Relaxed structures: AuCu

In AuCu, one Cu atom in 16 was replaced by Be, Ca or Sc. All runs used one cell of 32 atoms, in which the atoms and the lattice relaxed.

AuCu (P4/mmm), relaxed in HSE12s:
{"group": "P4/mmm", "cell": {"a": 2.828, "c": 3.728}, "sites": [["Au", "1d", 0.5, 0.5, 0.5], ["Cu", "1a", 0, 0, 0]]}

Be substituting for Cu in AuCu (P4/mmm), 1 in 16, relaxed in r2SCAN:
{"group": "I4/mmm", "cell": {"a": 8.257, "c": 13.541}, "sites": [["Au", "16n", 0, 0.2453, 0.1203], ["Au", "16n", 0, 0.2512, 0.3734], ["Be", "2a", 0, 0, 0], ["Cu", "2b", 0, 0, 0.5], ["Cu", "4c", 0, 0.5, 0], ["Cu", "4d", 0, 0.5, 0.25], ["Cu", "4e", 0, 0, 0.2498], ["Cu", "8f", 0.25, 0.25, 0.25], ["Cu", "8h", 0.2451, 0.2451, 0.5]]}

Be substituting for Cu in AuCu (P4/mmm), 1 in 16, relaxed in PBEsol:
{"group": "I4/mmm", "cell": {"a": 8.166, "c": 13.544}, "sites": [["Au", "16n", 0, 0.2456, 0.1205], ["Au", "16n", 0, 0.2511, 0.3736], ["Be", "2a", 0, 0, 0], ["Cu", "2b", 0, 0, 0.5], ["Cu", "4c", 0, 0.5, 0], ["Cu", "4d", 0, 0.5, 0.25], ["Cu", "4e", 0, 0, 0.2496], ["Cu", "8f", 0.25, 0.25, 0.25], ["Cu", "8h", 0.2453, 0.2453, 0.5]]}

Be substituting for Cu in AuCu (P4/mmm), 1 in 16, relaxed in HSE06:
{"group": "I4/mmm", "cell": {"a": 8.299, "c": 13.64}, "sites": [["Au", "16n", 0, 0.2446, 0.1198], ["Au", "16n", 0, 0.2511, 0.3735], ["Be", "2a", 0, 0, 0], ["Cu", "2b", 0, 0, 0.5], ["Cu", "4c", 0, 0.5, 0], ["Cu", "4d", 0, 0.5, 0.25], ["Cu", "4e", 0, 0, 0.2498], ["Cu", "8f", 0.25, 0.25, 0.25], ["Cu", "8h", 0.2451, 0.2451, 0.5]]}

Be substituting for Cu in AuCu (P4/mmm), 1 in 16, relaxed in HSE12s:
{"group": "I4/mmm", "cell": {"a": 8.307, "c": 13.692}, "sites": [["Au", "16n", 0, 0.2446, 0.1196], ["Au", "16n", 0, 0.2511, 0.3736], ["Be", "2a", 0, 0, 0], ["Cu", "2b", 0, 0, 0.5], ["Cu", "4c", 0, 0.5, 0], ["Cu", "4d", 0, 0.5, 0.25], ["Cu", "4e", 0, 0, 0.2498], ["Cu", "8f", 0.25, 0.25, 0.25], ["Cu", "8h", 0.2451, 0.2451, 0.5]]}

Ca substituting for Cu in AuCu (P4/mmm), 1 in 16, relaxed in r2SCAN:
{"group": "I4/mmm", "cell": {"a": 8.081, "c": 14.678}, "sites": [["Au", "16n", 0, 0.2474, 0.3742], ["Au", "16n", 0, 0.2587, 0.1302], ["Ca", "2a", 0, 0, 0], ["Cu", "2b", 0, 0, 0.5], ["Cu", "4c", 0, 0.5, 0], ["Cu", "4d", 0, 0.5, 0.25], ["Cu", "4e", 0, 0, 0.2473], ["Cu", "8f", 0.25, 0.25, 0.25], ["Cu", "8h", 0.2427, 0.2427, 0.5]]}

Ca substituting for Cu in AuCu (P4/mmm), 1 in 16, relaxed in PBEsol:
{"group": "I4/mmm", "cell": {"a": 7.964, "c": 14.757}, "sites": [["Au", "16n", 0, 0.2479, 0.3742], ["Au", "16n", 0, 0.2575, 0.1301], ["Ca", "2a", 0, 0, 0], ["Cu", "2b", 0, 0, 0.5], ["Cu", "4c", 0, 0.5, 0], ["Cu", "4d", 0, 0.5, 0.25], ["Cu", "4e", 0, 0, 0.2482], ["Cu", "8f", 0.25, 0.25, 0.25], ["Cu", "8h", 0.2428, 0.2428, 0.5]]}

Ca substituting for Cu in AuCu (P4/mmm), 1 in 16, relaxed in HSE06:
{"group": "I4/mmm", "cell": {"a": 8.023, "c": 15.184}, "sites": [["Au", "16n", 0, 0.2479, 0.3742], ["Au", "16n", 0, 0.2572, 0.1305], ["Ca", "2a", 0, 0, 0], ["Cu", "2b", 0, 0, 0.5], ["Cu", "4c", 0, 0.5, 0], ["Cu", "4d", 0, 0.5, 0.25], ["Cu", "4e", 0, 0, 0.2486], ["Cu", "8f", 0.25, 0.25, 0.25], ["Cu", "8h", 0.2411, 0.2411, 0.5]]}

Ca substituting for Cu in AuCu (P4/mmm), 1 in 16, relaxed in HSE12s:
{"group": "I4/mmm", "cell": {"a": 8.042, "c": 15.219}, "sites": [["Au", "16n", 0, 0.2479, 0.3741], ["Au", "16n", 0, 0.2574, 0.1305], ["Ca", "2a", 0, 0, 0], ["Cu", "2b", 0, 0, 0.5], ["Cu", "4c", 0, 0.5, 0], ["Cu", "4d", 0, 0.5, 0.25], ["Cu", "4e", 0, 0, 0.2485], ["Cu", "8f", 0.25, 0.25, 0.25], ["Cu", "8h", 0.2409, 0.2409, 0.5]]}

Sc substituting for Cu in AuCu (P4/mmm), 1 in 16, relaxed in r2SCAN:
{"group": "I4/mmm", "cell": {"a": 8.308, "c": 13.723}, "sites": [["Au", "16n", 0, 0.2477, 0.3745], ["Au", "16n", 0, 0.2566, 0.1275], ["Cu", "2b", 0, 0, 0.5], ["Cu", "4c", 0, 0.5, 0], ["Cu", "4d", 0, 0.5, 0.25], ["Cu", "4e", 0, 0, 0.2467], ["Cu", "8f", 0.25, 0.25, 0.25], ["Cu", "8h", 0.2493, 0.2493, 0.5], ["Sc", "2a", 0, 0, 0]]}

Sc substituting for Cu in AuCu (P4/mmm), 1 in 16, relaxed in PBEsol (doubtful: it relaxed to a cell whose proportions differ from the given one's by over 8%):
{"group": "I4/mmm", "cell": {"a": 7.969, "c": 14.574}, "sites": [["Au", "16n", 0, 0.2482, 0.3742], ["Au", "16n", 0, 0.2547, 0.1271], ["Cu", "2b", 0, 0, 0.5], ["Cu", "4c", 0, 0.5, 0], ["Cu", "4d", 0, 0.5, 0.25], ["Cu", "4e", 0, 0, 0.2483], ["Cu", "8f", 0.25, 0.25, 0.25], ["Cu", "8h", 0.247, 0.247, 0.5], ["Sc", "2a", 0, 0, 0]]}

Sc substituting for Cu in AuCu (P4/mmm), 1 in 16, relaxed in HSE06 (doubtful: it relaxed to a cell whose proportions differ from the given one's by over 8%):
{"group": "I4/mmm", "cell": {"a": 8.045, "c": 14.893}, "sites": [["Au", "16n", 0, 0.2481, 0.3738], ["Au", "16n", 0, 0.2546, 0.1265], ["Cu", "2b", 0, 0, 0.5], ["Cu", "4c", 0, 0.5, 0], ["Cu", "4d", 0, 0.5, 0.25], ["Cu", "4e", 0, 0, 0.2478], ["Cu", "8f", 0.25, 0.25, 0.25], ["Cu", "8h", 0.2461, 0.2461, 0.5], ["Sc", "2a", 0, 0, 0]]}

Sc substituting for Cu in AuCu (P4/mmm), 1 in 16, relaxed in HSE12s (doubtful: it relaxed to a cell whose proportions differ from the given one's by over 8%):
{"group": "I4/mmm", "cell": {"a": 8.063, "c": 14.921}, "sites": [["Au", "16n", 0, 0.2481, 0.3736], ["Au", "16n", 0, 0.2547, 0.1263], ["Cu", "2b", 0, 0, 0.5], ["Cu", "4c", 0, 0.5, 0], ["Cu", "4d", 0, 0.5, 0.25], ["Cu", "4e", 0, 0, 0.2476], ["Cu", "8f", 0.25, 0.25, 0.25], ["Cu", "8h", 0.2458, 0.2458, 0.5], ["Sc", "2a", 0, 0, 0]]}
